Trigonal MgGe3S2Se2 from first principles

This crystal was built from MgPb3S2Se2 (R-3m; itself made from PbSe by substitution) by replacing Pb by Ge.

Method
Our DFT code relaxed the cell in r2SCAN, with our DFT code's soft PAW datasets, plane waves to 500 eV, Gaussian smearing of 0.1 eV. That geometry also served for the hybrid HSE06 (our DFT code). A copy was also relaxed with PBEsol (our DFT code) and the machine-learned potential SevenNet-l3i5.

Computing times, on virtual CPUs of a shared AMD EPYC server
Method | k-points | One run
r2SCAN (our DFT code) | 11×11×11 | 2.7 min on 1 CPU
PBEsol (our DFT code) | 11×11×11 | 96 s on 1 CPU
r2SCAN+rVV10 (our DFT code) | 11×11×11 | 81 s on 1 CPU
B1WC (VASP) | 4×4×4 | not given
HSE06 (our DFT code) | 10×10×10 | 81 s on 16 CPUs
SevenNet-l3i5 | n/a | under 1 s on 1 CPU
One run is the wall time to compute the 8-atom cell from scratch, at fixed geometry with those k-points, plus any analysis of its bands, orbitals and charges, which differs between methods. Semilocal runs correct the energies, forces and stresses of B1WC (VASP) for a coarse k-mesh, and a single run's time leaves them out.

A machine-learned potential finds that this structure, once disturbed, distorts and gains at least 7 meV per atom. The formation energy's elemental references include the S8 molecule.

Structure
The crystal is trigonal (R-3m). Its primitive cell in POSCAR format:
MgGe3S2Se2
1.0
-1.9402 3.3605 0
1.9402 3.3605 0
-1.9402 -1.1202 -12.6607
Mg S Se Ge
1 2 2 3
Direct
0 0 0
0.3711 0.2578 0.8867
0.6289 0.7422 0.1133
0.123 0.7541 0.6311
0.877 0.2459 0.3689
0.7463 0.5073 0.761
0.5 0 0.5
0.2537 0.4927 0.239

Mg has 6 S at 2.66 Å.

Properties
Band gap (eV): r2SCAN gives 0.57, HSE06 gives 0.77, PBEsol gives 0.36
Formation energy (eV/atom): r2SCAN gives −0.485, PBEsol gives −0.525, SevenNet-l3i5 gives −0.465
Volume per atom (Å³): r2SCAN gives 20.64, PBEsol gives 20.09, SevenNet-l3i5 gives 21.07
Harmonic-mean hole mass (m_e): r2SCAN gives 0.16, HSE06 gives 0.17, PBEsol gives 0.22

In r2SCAN the gap is nearly direct; the valence edge is mainly Se p, Ge s and S p; the conduction edge is mainly Ge p.

Stability
At 0 K, SevenNet-l3i5 finds it unstable, with imaginary vibration at the zone centre (down to 65i cm⁻¹).